Relaxed structures: MgWRh2

In MgWRh2, one W atom in 8 was replaced by Zr or Ta. All runs used one cell of 32 atoms, in which the atoms and the lattice relaxed.

MgWRh2 (P4/mmm), relaxed in r2SCAN:
{"group": "P4/mmm", "cell": {"a": 2.872, "c": 7.158}, "sites": [["Mg", "1a", 0, 0, 0], ["Rh", "2h", 0.5, 0.5, 0.255], ["W", "1b", 0, 0, 0.5]]}

MgWRh2 (P4/mmm), relaxed in PBEsol:
{"group": "P4/mmm", "cell": {"a": 2.855, "c": 7.176}, "sites": [["Mg", "1a", 0, 0, 0], ["Rh", "2h", 0.5, 0.5, 0.2564], ["W", "1b", 0, 0, 0.5]]}

MgWRh2 (P4/mmm), relaxed in r2SCAN+SOC:
{"group": "P4/mmm", "cell": {"a": 2.872, "c": 7.158}, "sites": [["Mg", "1a", 0, 0, 0], ["Rh", "2h", 0.5, 0.5, 0.2551], ["W", "1b", 0, 0, 0.5]]}

MgWRh2 (P4/mmm), relaxed in HSE06:
{"group": "P4/mmm", "cell": {"a": 2.858, "c": 7.141}, "sites": [["Mg", "1a", 0, 0, 0], ["Rh", "2h", 0.5, 0.5, 0.2544], ["W", "1b", 0, 0, 0.5]]}

Zr substituting for W in MgWRh2 (P4/mmm), 1 in 8, relaxed in r2SCAN:
{"group": "I4/mmm", "cell": {"a": 8.255, "c": 14.031}, "sites": [["Mg", "4d", 0, 0.5, 0.25], ["Mg", "4e", 0, 0, 0.2452], ["Mg", "8f", 0.25, 0.25, 0.25], ["Rh", "16n", 0, 0.2489, 0.3737], ["Rh", "16n", 0, 0.2552, 0.1208], ["W", "2b", 0, 0, 0.5], ["W", "4c", 0, 0.5, 0], ["W", "8h", 0.2347, 0.2347, 0.5], ["Zr", "2a", 0, 0, 0]]}

Zr substituting for W in MgWRh2 (P4/mmm), 1 in 8, relaxed in PBEsol:
{"group": "I4/mmm", "cell": {"a": 8.188, "c": 14.128}, "sites": [["Mg", "4d", 0, 0.5, 0.25], ["Mg", "4e", 0, 0, 0.2457], ["Mg", "8f", 0.25, 0.25, 0.25], ["Rh", "16n", 0, 0.249, 0.3752], ["Rh", "16n", 0, 0.2548, 0.1205], ["W", "2b", 0, 0, 0.5], ["W", "4c", 0, 0.5, 0], ["W", "8h", 0.2365, 0.2365, 0.5], ["Zr", "2a", 0, 0, 0]]}

Zr substituting for W in MgWRh2 (P4/mmm), 1 in 8, relaxed in r2SCAN+SOC:
{"group": "I4/mmm", "cell": {"a": 8.256, "c": 14.026}, "sites": [["Mg", "4d", 0, 0.5, 0.25], ["Mg", "4e", 0, 0, 0.2451], ["Mg", "8f", 0.25, 0.25, 0.25], ["Rh", "16n", 0, 0.2488, 0.3735], ["Rh", "16n", 0, 0.2551, 0.1207], ["W", "2b", 0, 0, 0.5], ["W", "4c", 0, 0.5, 0], ["W", "8h", 0.2345, 0.2345, 0.5], ["Zr", "2a", 0, 0, 0]]}

Zr substituting for W in MgWRh2 (P4/mmm), 1 in 8, relaxed in HSE06:
{"group": "I4/mmm", "cell": {"a": 8.247, "c": 13.906}, "sites": [["Mg", "4d", 0, 0.5, 0.25], ["Mg", "4e", 0, 0, 0.2446], ["Mg", "8f", 0.25, 0.25, 0.25], ["Rh", "16n", 0, 0.2491, 0.3726], ["Rh", "16n", 0, 0.2548, 0.1198], ["W", "2b", 0, 0, 0.5], ["W", "4c", 0, 0.5, 0], ["W", "8h", 0.2323, 0.2323, 0.5], ["Zr", "2a", 0, 0, 0]]}

Ta substituting for W in MgWRh2 (P4/mmm), 1 in 8, relaxed in r2SCAN:
{"group": "I4/mmm", "cell": {"a": 8.189, "c": 14.182}, "sites": [["Mg", "4d", 0, 0.5, 0.25], ["Mg", "4e", 0, 0, 0.2468], ["Mg", "8f", 0.25, 0.25, 0.25], ["Rh", "16n", 0, 0.2497, 0.375], ["Rh", "16n", 0, 0.2513, 0.1198], ["Ta", "2a", 0, 0, 0], ["W", "2b", 0, 0, 0.5], ["W", "4c", 0, 0.5, 0], ["W", "8h", 0.2386, 0.2386, 0.5]]}

Ta substituting for W in MgWRh2 (P4/mmm), 1 in 8, relaxed in PBEsol:
{"group": "I4/mmm", "cell": {"a": 8.132, "c": 14.249}, "sites": [["Mg", "4d", 0, 0.5, 0.25], ["Mg", "4e", 0, 0, 0.2472], ["Mg", "8f", 0.25, 0.25, 0.25], ["Rh", "16n", 0, 0.2497, 0.3762], ["Rh", "16n", 0, 0.2513, 0.1196], ["Ta", "2a", 0, 0, 0], ["W", "2b", 0, 0, 0.5], ["W", "4c", 0, 0.5, 0], ["W", "8h", 0.2403, 0.2403, 0.5]]}

Ta substituting for W in MgWRh2 (P4/mmm), 1 in 8, relaxed in r2SCAN+SOC:
{"group": "I4/mmm", "cell": {"a": 8.198, "c": 14.144}, "sites": [["Mg", "4d", 0, 0.5, 0.25], ["Mg", "4e", 0, 0, 0.2466], ["Mg", "8f", 0.25, 0.25, 0.25], ["Rh", "16n", 0, 0.2497, 0.3746], ["Rh", "16n", 0, 0.2512, 0.1197], ["Ta", "2a", 0, 0, 0], ["W", "2b", 0, 0, 0.5], ["W", "4c", 0, 0.5, 0], ["W", "8h", 0.2381, 0.2381, 0.5]]}

Ta substituting for W in MgWRh2 (P4/mmm), 1 in 8, relaxed in HSE06:
{"group": "I4/mmm", "cell": {"a": 8.169, "c": 14.098}, "sites": [["Mg", "4d", 0, 0.5, 0.25], ["Mg", "4e", 0, 0, 0.2463], ["Mg", "8f", 0.25, 0.25, 0.25], ["Rh", "16n", 0, 0.2499, 0.3741], ["Rh", "16n", 0, 0.2512, 0.1193], ["Ta", "2a", 0, 0, 0], ["W", "2b", 0, 0, 0.5], ["W", "4c", 0, 0.5, 0], ["W", "8h", 0.2365, 0.2365, 0.5]]}
